Computed properties of InSc5N6 (Cm)

This crystal was built from InAl5N6 (Cm; itself made from AlN by substitution) by replacing Al by Sc.

VASP relaxed the cell in r2SCAN, with PBE PAW potentials (N, Sc_sv, In_d), a 520 eV cutoff, Gaussian smearing of 0.02 eV. That geometry also served for mBJ (VASP). A copy was also relaxed with PBE (VASP).

Computing times, on virtual CPUs of a shared server
Method | k-points | One run
r2SCAN (VASP) | 8×8×4 | not given
r2SCAN (GPAW) | 8×8×4 | 27 min on 8 CPUs
PBE (VASP) | 8×8×4 | not given
mBJ (VASP) | 8×8×4 | not given
One run is the wall time to compute the 12-atom cell from scratch, at fixed geometry with those k-points, plus any analysis of its bands, orbitals and charges, which differs between methods.

The cell's proportions changed by 33% as it relaxed.

Property | Method and value
Band gap (eV) | r2SCAN gives 1.51, mBJ gives 2.11, PBE gives 1.13
Formation energy (eV/atom) | r2SCAN gives −1.737, PBE gives −1.464
Volume per atom (Å³) | r2SCAN gives 13.70, PBE gives 13.83
Harmonic-mean electron mass (m_e) | r2SCAN gives 0.559, mBJ gives 0.717, PBE gives 0.551
Harmonic-mean hole mass (m_e) | r2SCAN gives 0.46, mBJ gives 0.57, PBE gives 0.42

In r2SCAN the gap is indirect; the valence edge is mainly N p; the conduction edge is mainly Sc d.

At 0 K, the machine-learned potential PET-MAD-S 1.6 finds no imaginary vibration in a supercell of 48 atoms.

The crystal is monoclinic (Cm). Its primitive cell in POSCAR format:
InSc5N6
1.0
0 -3.7285 0
-5.5371 1.8642 -0.6846
0.9306 0 -7.8468
N Sc In
6 5 1
Direct
0.4179 0.8359 0.9138
0.7035 0.4071 0.97
0.0909 0.1819 0.2422
0.369 0.738 0.2971
0.7641 0.5282 0.57
0.0341 0.0681 0.6263
0.2579 0.5157 0.0776
0.8689 0.7379 0.7976
0.924 0.8481 0.4063
0.5352 0.0704 0.1304
0.2024 0.4048 0.4649
0.592 0.184 0.7438

Sc has 5 N at 2.13 to 2.29 Å; In has 5 N at 2.18 to 2.36 Å.